Relaxed structures: LaAgOTe

In LaAgOTe, every Te atom was replaced by S or Se. Each began in the structure of LaAgOTe, and the atoms and the lattice relaxed within its symmetry.

LaAgOTe (P3m1), unstable to distortion according to a learned potential, relaxed in LDA (VASP):
{"group": "P3m1", "cell": {"a": 4.183, "c": 6.459}, "sites": [["Ag", "1a", 0, 0, 0.0593], ["La", "1b", "1/3", "2/3", 0.3986], ["O", "1a", 0, 0, 0.4104], ["Te", "1b", "1/3", "2/3", 0.8923]]}

LaAgOS (P3m1), unstable to distortion according to a learned potential, relaxed in PBEsol (our DFT code):
{"group": "P3m1", "cell": {"a": 4.135, "c": 5.784}, "sites": [["Ag", "1a", 0, 0, 0.97], ["La", "1b", "1/3", "2/3", 0.4308], ["O", "1a", 0, 0, 0.4308], ["S", "1b", "1/3", "2/3", 0.9291]]}

LaAgOS (P3m1), unstable to distortion according to a learned potential, relaxed in LDA (VASP):
{"group": "P3m1", "cell": {"a": 4.096, "c": 5.74}, "sites": [["Ag", "1a", 0, 0, 0.979], ["La", "1b", "1/3", "2/3", 0.4284], ["O", "1a", 0, 0, 0.4272], ["S", "1b", "1/3", "2/3", 0.926]]}

LaAgOS (P3m1), unstable to distortion according to a learned potential, relaxed in r2SCAN+D3(BJ)-ATM (our DFT code):
{"group": "P3m1", "cell": {"a": 4.174, "c": 5.815}, "sites": [["Ag", "1a", 0, 0, 0.9521], ["La", "1b", "1/3", "2/3", 0.4369], ["O", "1a", 0, 0, 0.4361], ["S", "1b", "1/3", "2/3", 0.9355]]}

LaAgOSe (P3m1), unstable to distortion according to a learned potential, relaxed in PBEsol (our DFT code):
{"group": "P3m1", "cell": {"a": 4.173, "c": 6.059}, "sites": [["Ag", "1a", 0, 0, 0.0234], ["La", "1b", "1/3", "2/3", 0.4119], ["O", "1a", 0, 0, 0.4195], ["Se", "1b", "1/3", "2/3", 0.9058]]}

LaAgOSe (P3m1), unstable to distortion according to a learned potential, relaxed in LDA (VASP):
{"group": "P3m1", "cell": {"a": 4.134, "c": 6.015}, "sites": [["Ag", "1a", 0, 0, 0.0267], ["La", "1b", "1/3", "2/3", 0.4112], ["O", "1a", 0, 0, 0.4182], ["Se", "1b", "1/3", "2/3", 0.9045]]}

LaAgOSe (P3m1), unstable to distortion according to a learned potential, relaxed in r2SCAN+D3(BJ)-ATM (our DFT code):
{"group": "P3m1", "cell": {"a": 4.212, "c": 6.087}, "sites": [["Ag", "1a", 0, 0, 0.018], ["La", "1b", "1/3", "2/3", 0.4164], ["O", "1a", 0, 0, 0.4197], ["Se", "1b", "1/3", "2/3", 0.9065]]}

LaAgOSe (P3m1), held on the lattice of LaAgOTe, relaxed in PBEsol (our DFT code):
{"group": "P3m1", "cell": {"a": 4.224, "c": 6.503}, "sites": [["Ag", "1a", 0, 0, 0.0275], ["La", "1b", "1/3", "2/3", 0.4001], ["O", "1a", 0, 0, 0.4133], ["Se", "1b", "1/3", "2/3", 0.9198]]}

LaAgOSe (P3m1), held on the lattice of LaAgOTe, relaxed in LDA (VASP):
{"group": "P3m1", "cell": {"a": 4.182, "c": 6.459}, "sites": [["Ag", "1a", 0, 0, 0.0314], ["La", "1b", "1/3", "2/3", 0.401], ["O", "1a", 0, 0, 0.4111], ["Se", "1b", "1/3", "2/3", 0.9171]]}

LaAgOSe (P3m1), held on the lattice of LaAgOTe, relaxed in r2SCAN+D3(BJ)-ATM (our DFT code):
{"group": "P3m1", "cell": {"a": 4.262, "c": 6.541}, "sites": [["Ag", "1a", 0, 0, 0.0192], ["La", "1b", "1/3", "2/3", 0.4117], ["O", "1a", 0, 0, 0.4159], ["Se", "1b", "1/3", "2/3", 0.9139]]}
